Computed properties of TaRh2Ni (Amm2)

The starting structure is a calculated one, made by putting other elements into a structure from the Materials Project or the Crystallography Open Database and relaxing it with the learned potential PET-OMat.

The geometry is from r2SCAN (our DFT code, 500 eV cutoff) under symmetry constraints. Values from the hybrid HSE06 (our DFT code) and the machine-learned potential PET-OMat-S follow a separate relaxation.

Computing times, on virtual CPUs of a shared AMD EPYC server
Method | k-points | One run
r2SCAN (our DFT code) | 9×8×8 | 2 min on 1 CPU
r2SCAN (VASP) | 9×8×8 | not given
r2SCAN-L (VASP) | 9×8×8 | not given
r2SCAN (our DFT code, second run) | 9×8×8 | 91 s on 1 CPU
HSE06 (our DFT code) | 9×8×8 | 97 s on 12 CPUs
PET-OMat-S | n/a | under 1 s on 1 CPU
One run is the wall time to compute the 8-atom cell from scratch, at fixed geometry with those k-points, plus any analysis of its bands, orbitals and charges, which differs between methods.

The properties listed below are for a state with no moment on Ni. HSE06 tends to make a metal's bands too wide and its moments too large, so a GGA is often nearer to measurement. The density of states is a broadened average over interpolated bands, and can be 20% or more from the value at the Fermi level itself. A review of the runs doubts the density of states, as the average over energy may be far from the value at the Fermi level itself, and can even change the other way.

data_TaRh2Ni
_symmetry_space_group_name_H-M 'Amm2'
_symmetry_Int_Tables_number 38
_cell_length_a 4.316
_cell_length_b 5.431
_cell_length_c 9.362
_cell_angle_alpha 90
_cell_angle_beta 90
_cell_angle_gamma 90
loop_
_atom_site_label
_atom_site_fract_x
_atom_site_fract_y
_atom_site_fract_z
Ni1 0 0.2438 0.2515
Rh1 0 0 0.4996
Rh2 0.5 0 0.169
Rh3 0.5 0.2467 0.411
Ta1 0 0 0
Ta2 0.5 0 0.6695

At 0 K, PBEsol in our DFT code finds no imaginary vibration at the zone centre.

Property | Method and value
Formation energy (eV/atom) | r2SCAN gives −0.519, HSE06 gives −0.599, PET-OMat-S gives −0.515
Volume per atom (Å³) | r2SCAN gives 13.72, HSE06 gives 13.58, PET-OMat-S gives 14.02
Bulk modulus (GPa) | PET-OMat-S gives 240
Density of states within 0.4 eV of E_F (states/eV per atom) | r2SCAN gives 0.68, HSE06 gives 0.54

It has no band gap in r2SCAN, and the states at the Fermi level are mainly Rh d and Ni d. It has none in HSE06 either.